Computed properties of MgCd2HgSe4 (I-42m)

The starting structure is a calculated one from the Alexandria database (agm004872459).

How was it computed?
We optimised the atoms and lattice with plane-wave HSE06 in our DFT code, keeping the symmetry. For comparison we relaxed it with r2SCAN (our DFT code) and the machine-learned potential PET-MAD-S 1.6.

Computing times, on virtual CPUs of a shared AMD EPYC server
Method | k-points | One run
HSE06 (our DFT code) | 4×4×4 | 2.3 min on 2 CPUs
r2SCAN (our DFT code) | 6×6×6 | 1.8 min on 1 CPU
GLLB-SC (GPAW) | 6×6×6 | not given
OFR2 (VASP) | 6×6×6 | not given
DD-r2SCANH (VASP) | 3×3×3 | not given
PET-MAD-S 1.6 | n/a | under 1 s on 1 CPU
One run is the wall time to compute the 8-atom cell from scratch, at fixed geometry with those k-points, plus any analysis of its bands, orbitals and charges, which differs between methods. One run of DD-r2SCANH (VASP) leaves out the run for its permittivity. Semilocal runs correct the energies, forces and stresses of HSE06 (our DFT code) for a coarse k-mesh, and a single run's time leaves them out.

Spin-orbit coupling is left out of the properties listed below, though the crystal holds Hg.

Where are the atoms?
{"space_group": "I-42m (No. 121)", "abc_angstrom": [6.096, 6.096, 12.235], "angles": [90, 90, 90], "sites": [["Mg", "2a", 0, 0, 0], ["Se", "8i", 0.2568, 0.2568, 0.3769], ["Cd", "4d", 0, 0.5, 0.25], ["Hg", "2b", 0, 0, 0.5]]}

Mg has 4 Se at 2.58 Å; Cd has 4 Se at 2.66 Å; Hg has 4 Se at 2.68 Å.

What does the calculation predict?
Band gap (eV): HSE06 gives 1.55, r2SCAN gives 1.12
Formation energy (eV/atom): HSE06 gives −0.812, r2SCAN gives −0.806, PET-MAD-S 1.6 gives −0.808
Volume per atom (Å³): HSE06 gives 28.41, r2SCAN gives 28.33, PET-MAD-S 1.6 gives 28.40
Bulk modulus (GPa): PET-MAD-S 1.6 gives 47
Harmonic-mean electron mass (m_e): r2SCAN gives 0.114
Harmonic-mean hole mass (m_e): r2SCAN gives 0.28

In HSE06 the gap is direct. Local-orbital LDA in the program CP2K disagrees on the band gap, giving 0.47 eV. All-electron PBEsol in the program FLEUR disagrees on the band gap, giving 0.56 eV.

What is known of its stability?
At 0 K, HSE06 finds no imaginary vibration at the zone centre.